Relaxed structures: PtPd2NiSi4

One point defect at a time was put into PtPd2NiSi4: Si vacancy (site 3 of 4); Pd vacancy (next to 2 Pd, 2 Pt and 6 Si). The perfect cell has 32 atoms. Its lattice was held, and the atoms relaxed.

A neutral Si vacancy (site 3 of 4) in PtPd2NiSi4 (Pm), 32-atom cell, relaxed in PBE:
31
Lattice="-5.505 0 -5.9674 5.5331 0 -5.9935 5.519 -7.0123 -0.013" pbc="T T T"
Pd 2.772 -1.758 -10.162
Pd 2.807 -5.259 -10.126
Si 0.971 -3.537 -9.55
Si 6.475 -7.009 -9.489
Si -0.915 -1.76 -8.559
Si 4.633 -5.259 -8.522
Pd 8.342 -7.007 -7.865
Pd 2.765 -3.495 -7.83
Pd -2.754 -0.011 -7.817
Pt 0.036 -3.495 -7.077
Pt 5.553 -3.465 -7.126
Pt 0.034 -0.041 -7.113
Si 1.722 -5.259 -6.415
Si 1.748 -1.697 -6.424
Si 3.857 -6.998 -5.464
Si 9.283 -6.963 -5.53
Si -1.755 -3.555 -5.504
Si 3.857 -3.521 -5.464
Ni -0.02 -5.259 -4.796
Ni 5.458 -5.259 -4.755
Ni -0.004 -1.752 -4.792
Ni 5.515 -1.754 -4.805
Pd 2.711 -5.259 -4.161
Pd 2.758 -1.749 -4.181
Si 6.476 -6.981 -3.583
Si 0.941 -3.51 -3.496
Si 4.584 -5.259 -2.582
Si -0.929 -1.747 -2.579
Pd 2.809 -3.512 -1.871
Pt 0.022 -0.012 -1.097
Si 1.734 -1.809 -0.444

A neutral Pd vacancy (next to 2 Pd, 2 Pt and 6 Si) in PtPd2NiSi4 (Pm), 32-atom cell, relaxed in PBE:
31
Lattice="-5.505 0 -5.9674 5.5331 0 -5.9935 5.519 -7.0123 -0.013" pbc="T T T"
Pd 2.749 -5.245 -10.115
Pd 2.76 -1.659 -10.113
Si 0.954 -3.497 -9.519
Si 0.949 0 -9.499
Si 4.608 -5.249 -8.597
Si -0.911 -1.763 -8.584
Pd 2.779 -3.4 -7.828
Pd -2.733 0 -7.794
Pt 0.039 -3.478 -7.079
Pt 5.558 -3.534 -7.092
Pt 0.059 0 -7.139
Si 7.305 -5.397 -6.466
Si 1.786 -1.616 -6.453
Si 1.742 -5.222 -6.409
Si 3.681 0 -5.653
Si -1.652 0 -5.453
Si -1.677 -3.465 -5.419
Si 3.842 -3.548 -5.432
Ni -0.023 -5.255 -4.818
Ni 5.526 -5.274 -4.812
Ni 5.496 -1.758 -4.831
Ni 0.007 -1.739 -4.799
Pd 2.746 -5.353 -4.133
Pd 2.735 -1.767 -4.134
Si 0.94 -3.515 -3.539
Si 0.941 0 -3.502
Si 4.59 -5.26 -2.551
Si -0.929 -1.752 -2.538
Pd 2.765 -3.612 -1.847
Pt 0.004 0 -1.117
Si 1.728 -1.79 -0.429
